Relaxed structures: AcIrH6

In AcIrH6, one Ac atom in 4 was replaced by Zr, Ce or Lu. All runs used one cell of 32 atoms, in which the atoms and the lattice relaxed.

AcIrH6 (R-3m), relaxed in PBEsol (VASP):
{"group": "R-3m", "cell": {"a": 4.76, "c": 11.913}, "sites": [["Ac", "3a", 0, 0, 0], ["H", "18h", 0.0098, 0.5049, 0.9075], ["Ir", "3b", 0, 0, 0.5]]}

AcIrH6 (R-3m), relaxed in r2SCAN (VASP):
{"group": "R-3m", "cell": {"a": 4.814, "c": 12.192}, "sites": [["Ac", "3a", 0, 0, 0], ["H", "18h", 0.0015, 0.5008, 0.907], ["Ir", "3b", 0, 0, 0.5]]}

AcIrH6 (R-3m), relaxed in OFR2 (VASP):
{"group": "R-3m", "cell": {"a": 4.765, "c": 12.036}, "sites": [["Ac", "3a", 0, 0, 0], ["H", "18h", 0.0069, 0.5034, 0.9075], ["Ir", "3b", 0, 0, 0.5]]}

Zr substituting for Ac in AcIrH6 (R-3m), 1 in 4, spin-polarized, relaxed in PBEsol (VASP):
{"group": "R-3m", "cell": {"a": 9.241, "c": 11.813}, "sites": [["Ac", "9e", 0, 0.5, 0], ["H", "18h", 0.0852, 0.1705, 0.7464], ["H", "18h", 0.0896, 0.1792, 0.5713], ["H", "36i", 0.0104, 0.2305, 0.0922], ["Ir", "3b", 0, 0, 0.5], ["Ir", "9d", 0, 0.5, 0.5], ["Zr", "3a", 0, 0, 0]]}

Zr substituting for Ac in AcIrH6 (R-3m), 1 in 4, spin-polarized, relaxed in r2SCAN (VASP):
{"group": "R-3m", "cell": {"a": 9.391, "c": 12.048}, "sites": [["Ac", "9e", 0, 0.5, 0], ["H", "18h", 0.0868, 0.1735, 0.5717], ["H", "18h", 0.0887, 0.1775, 0.7455], ["H", "36i", 0.0067, 0.2323, 0.0944], ["Ir", "3b", 0, 0, 0.5], ["Ir", "9d", 0, 0.5, 0.5], ["Zr", "3a", 0, 0, 0]]}

Zr substituting for Ac in AcIrH6 (R-3m), 1 in 4, spin-polarized, relaxed in OFR2 (VASP):
{"group": "R-3m", "cell": {"a": 9.277, "c": 11.928}, "sites": [["Ac", "9e", 0, 0.5, 0], ["H", "18h", 0.0866, 0.1732, 0.7462], ["H", "18h", 0.0884, 0.1768, 0.5717], ["H", "36i", 0.0087, 0.2317, 0.0929], ["Ir", "3b", 0, 0, 0.5], ["Ir", "9d", 0, 0.5, 0.5], ["Zr", "3a", 0, 0, 0]]}

Ce substituting for Ac in AcIrH6 (R-3m), 1 in 4, spin-polarized, relaxed in PBEsol (VASP):
{"group": "R-3m", "cell": {"a": 9.424, "c": 11.818}, "sites": [["Ac", "9e", 0, 0.5, 0], ["Ce", "3a", 0, 0, 0], ["H", "18h", 0.0811, 0.1622, 0.7567], ["H", "18h", 0.0871, 0.1742, 0.5735], ["H", "36i", 0.0067, 0.2465, 0.0917], ["Ir", "3b", 0, 0, 0.5], ["Ir", "9d", 0, 0.5, 0.5]]}

Ce substituting for Ac in AcIrH6 (R-3m), 1 in 4, spin-polarized, relaxed in r2SCAN (VASP):
{"group": "R-3m", "cell": {"a": 9.537, "c": 12.107}, "sites": [["Ac", "9e", 0, 0.5, 0], ["Ce", "3a", 0, 0, 0], ["H", "18h", 0.0838, 0.1676, 0.7562], ["H", "18h", 0.0848, 0.1696, 0.5732], ["H", "36i", 0.0029, 0.245, 0.0929], ["Ir", "3b", 0, 0, 0.5], ["Ir", "9d", 0, 0.5, 0.5]]}

Ce substituting for Ac in AcIrH6 (R-3m), 1 in 4, spin-polarized, relaxed in OFR2 (VASP):
{"group": "R-3m", "cell": {"a": 9.441, "c": 11.952}, "sites": [["Ac", "9e", 0, 0.5, 0], ["Ce", "3a", 0, 0, 0], ["H", "18h", 0.0822, 0.1644, 0.7562], ["H", "18h", 0.0862, 0.1723, 0.5736], ["H", "36i", 0.0051, 0.2461, 0.092], ["Ir", "3b", 0, 0, 0.5], ["Ir", "9d", 0, 0.5, 0.5]]}

Lu substituting for Ac in AcIrH6 (R-3m), 1 in 4, relaxed in OFR2 (VASP):
32
Lattice="-0.0014 5.4238 3.9927 -4.6979 -2.7106 3.9927 4.6953 -2.7108 3.9895" pbc="T T T"
H -1.223 -0.703 2.943
H 1.212 -0.705 2.944
H -0.007 1.403 2.943
H -2.436 -2.711 5.134
H 2.415 -2.709 5.136
H -3.573 -0.749 5.132
H -1.232 -0.708 5.114
H 1.215 -0.707 5.112
H 3.548 -0.745 5.136
H -0.007 1.412 5.114
H -1.143 3.461 5.132
H 1.125 3.456 5.134
Ir -0.008 -0.001 5.987
H -1.049 -3.435 6.913
H 1.035 -3.436 6.917
H -0.008 -1.409 6.865
H -1.227 0.703 6.866
H 1.212 0.704 6.865
H -3.499 0.811 6.913
H 3.489 0.813 6.917
H -2.457 2.616 6.913
H 2.445 2.617 6.913
Ac -2.366 -1.363 7.951
Ac 2.349 -1.362 7.951
Ac -0.008 2.722 7.951
H -0.01 -1.292 9.038
H -1.13 0.647 9.036
H 1.109 0.646 9.038
Ir -0.01 -2.637 10.015
Ir -2.293 1.318 10.016
Ir 2.274 1.319 10.015
Lu -0.006 -0.002 11.417
